Relaxed structures: In3Al2P3As2

One point defect at a time was put into In3Al2P3As2: Al vacancy (next to 2 As and 2 P); In-on-As antisite (next to 4 In). The perfect cell has 30 atoms. Its lattice was held, and the atoms relaxed.

A neutral Al vacancy (next to 2 As and 2 P) in In3Al2P3As2 (Imm2), 30-atom cell, relaxed in r2SCAN (VASP):
29
Lattice="4.0978 4.1085 0 8.1957 -4.1085 0 -2.0489 -2.0543 -14.5402" pbc="T T T"
Al 6.118 -2.071 -14.35
Al 2.078 -2.038 -14.35
P 0.082 -2.069 -13.099
P 8.113 -2.04 -13.099
P 4.098 -2.054 -13.05
Al 0 0 -11.892
Al 4.113 -4.129 -11.827
Al 4.083 0.02 -11.827
P 6.159 -4.112 -10.549
P 2.037 0.004 -10.549
P 6.147 0 -10.537
In 6.148 -2.061 -9.024
In 2.048 -2.048 -9.024
In 2.049 2.054 -9.016
As 4.098 -2.054 -7.393
As 8.191 -2.05 -7.386
As 4.102 2.05 -7.386
In 0 0 -5.761
In 4.099 -0.008 -5.763
In 8.195 0.008 -5.763
P 2.051 0.024 -4.236
P 6.147 0 -4.24
P 10.243 -0.024 -4.236
In 6.221 -2.076 -2.723
In 6.072 2.076 -2.723
In 2.049 2.054 -2.633
As 4.098 -2.054 -1.19
As 8.187 -2.182 -0.978
As 4.107 2.182 -0.978

A neutral Al vacancy (next to 2 As and 2 P) in In3Al2P3As2 (Imm2), 30-atom cell, relaxed in PBEsol (VASP):
29
Lattice="4.0937 4.1036 0 8.1874 -4.1036 0 -2.0469 -2.0518 -14.4712" pbc="T T T"
Al 6.125 -2.09 -14.313
Al 2.063 -2.014 -14.313
P 0.006 -2.072 -13.125
P 8.181 -2.032 -13.125
P 4.094 -2.052 -13.01
Al 0 0 -11.89
Al 4.116 -4.133 -11.803
Al 4.071 0.029 -11.803
P 6.162 -4.1 -10.52
P 2.025 -0.004 -10.52
P 6.141 0 -10.515
In 2.045 -2.051 -8.993
In 6.143 -2.052 -8.993
In 2.047 2.052 -8.991
As 4.094 -2.052 -7.359
As 8.184 -2.041 -7.35
As 4.097 2.041 -7.35
In 0 0 -5.723
In 4.093 -0.016 -5.714
In 8.188 0.016 -5.714
P 2.044 0.03 -4.188
P 6.141 0 -4.189
P 10.237 -0.03 -4.188
In 6.262 -2.075 -2.677
In 6.019 2.075 -2.677
In 2.047 2.052 -2.571
As 4.094 -2.052 -1.194
As 8.187 -2.308 -0.852
As 4.094 2.308 -0.852

A neutral In-on-As antisite (next to 4 In) in In3Al2P3As2 (Imm2), 30-atom cell, relaxed in r2SCAN (VASP):
30
Lattice="4.0978 4.1085 0 8.1957 -4.1085 0 -2.0489 -2.0543 -14.5402" pbc="T T T"
Al 6.147 -2.054 -14.325
Al 2.035 -2.041 -14.328
Al 2.063 2.041 -14.328
P 0 -2.054 -13.059
P 4.09 -2.054 -13.078
P 8.204 -2.054 -13.078
Al 4.098 -4.109 -11.823
Al 8.167 -4.103 -11.826
Al 4.127 -0.006 -11.826
P 2.049 0 -10.666
P 6.12 -4.058 -10.562
P 6.173 -0.051 -10.562
In 2.047 -2.037 -9.175
In 2.051 2.037 -9.175
In 6.147 -2.054 -8.956
As 8.263 -2.122 -7.382
As 4.03 -1.986 -7.382
In 4.098 2.054 -7.371
In 8.196 0 -5.82
In 0.021 0.007 -5.59
In 4.077 -0.007 -5.59
P 6.201 -0.041 -4.223
P 10.191 0.041 -4.223
P 2.049 0 -4.105
In 6.147 -2.054 -2.693
In 10.241 -2.003 -2.711
In 6.151 2.003 -2.711
As 8.201 -2.059 -1.109
As 4.092 -2.049 -1.109
As 4.098 2.054 -1.129

A neutral In-on-As antisite (next to 4 In) in In3Al2P3As2 (Imm2), 30-atom cell, relaxed in PBEsol (VASP):
30
Lattice="4.0937 4.1036 0 8.1874 -4.1036 0 -2.0469 -2.0518 -14.4712" pbc="T T T"
Al 6.141 -2.052 -14.253
Al 2.03 -2.034 -14.256
Al 2.064 2.034 -14.256
P 0 -2.052 -12.987
P 4.084 -2.052 -13.012
P 8.197 -2.051 -13.012
Al 4.094 -4.104 -11.764
Al 8.152 -4.096 -11.765
Al 4.13 -0.008 -11.765
P 2.047 0 -10.619
P 6.112 -4.046 -10.5
P 6.169 -0.057 -10.5
In 2.04 -2.032 -9.139
In 2.053 2.032 -9.139
In 6.141 -2.052 -8.897
As 8.269 -2.132 -7.347
As 4.012 -1.971 -7.347
In 4.094 2.052 -7.338
In 8.187 0 -5.807
In 0.021 0.002 -5.558
In 4.072 -0.002 -5.558
P 6.2 -0.045 -4.211
P 10.175 0.045 -4.211
P 2.047 0 -4.084
In 6.141 -2.052 -2.683
In 10.227 -1.994 -2.707
In 6.148 1.994 -2.707
As 8.194 -2.059 -1.107
As 4.087 -2.045 -1.107
As 4.094 2.052 -1.136
